Relaxed structures: Fe2Co5

The outermost plane of Fe on both faces of a (100) film of Fe2Co5 was replaced by Ti, Mn or Ru. The film has 14 atoms in its cell. They relaxed, at the in-plane lattice that an earlier step gave it.

A (100) film of Fe2Co5, about 8 Å thick ({310} on the underlying cubic axes), spin-polarized, relaxed in PBE:
14
Lattice="3.532 0 0 0 5.638 0 0 0 20.3579" pbc="T T F"
Co 1.766 1.717 6.709
Fe 0 5.58 7.051
Co 1.766 3.921 7.667
Co 0 2.222 8.209
Co 1.766 0.564 8.77
Fe 0 4.454 9.321
Co 1.766 2.748 9.929
Co 0 1.132 10.429
Fe 1.766 5.064 11.037
Co 0 3.316 11.588
Co 1.766 1.657 12.149
Co 0 5.597 12.691
Fe 1.766 3.937 13.306
Co 0 2.163 13.649

A (100) film of Fe2Co5, about 8 Å thick ({310} on the underlying cubic axes), with Ti for the outermost Fe, spin-polarized, relaxed in PBE (doubtful):
14
Lattice="3.532 0 0 0 5.638 0 0 0 19.9402" pbc="T T F"
Co 1.766 1.801 6.49
Ti 0 5.452 6.721
Co 1.766 3.925 7.539
Co 0 2.22 7.971
Co 1.766 0.57 8.539
Fe 0 4.472 9.132
Co 1.766 2.742 9.738
Co 0 1.138 10.202
Fe 1.766 5.045 10.808
Co 0 3.309 11.401
Co 1.766 1.659 11.97
Co 0 5.593 12.402
Ti 1.766 4.066 13.219
Co 0 2.079 13.45

A (100) film of Fe2Co5, about 8 Å thick ({310} on the underlying cubic axes), with Mn for the outermost Fe, spin-polarized, relaxed in PBE:
14
Lattice="3.532 0 0 0 5.638 0 0 0 19.9402" pbc="T T F"
Co 1.766 1.868 6.479
Mn 0 5.572 6.679
Co 1.766 3.928 7.565
Co 0 2.231 7.995
Co 1.766 0.587 8.5
Fe 0 4.461 9.131
Co 1.766 2.74 9.753
Co 0 1.14 10.187
Fe 1.766 5.057 10.81
Co 0 3.292 11.44
Co 1.766 1.649 11.945
Co 0 5.59 12.375
Mn 1.766 3.946 13.261
Co 0 2.012 13.461

A (100) film of Fe2Co5, about 8 Å thick ({310} on the underlying cubic axes), with Ru for the outermost Fe, spin-polarized, relaxed in PBE:
14
Lattice="3.532 0 0 0 5.638 0 0 0 19.9402" pbc="T T F"
Co 1.766 1.693 6.434
Ru 0 5.553 6.799
Co 1.766 3.853 7.432
Co 0 2.183 7.984
Co 1.766 0.564 8.57
Fe 0 4.448 9.1
Co 1.766 2.743 9.699
Co 0 1.137 10.241
Fe 1.766 5.07 10.84
Co 0 3.316 11.371
Co 1.766 1.696 11.956
Co 0 0.027 12.508
Ru 1.766 3.964 13.141
Co 0 2.186 13.506
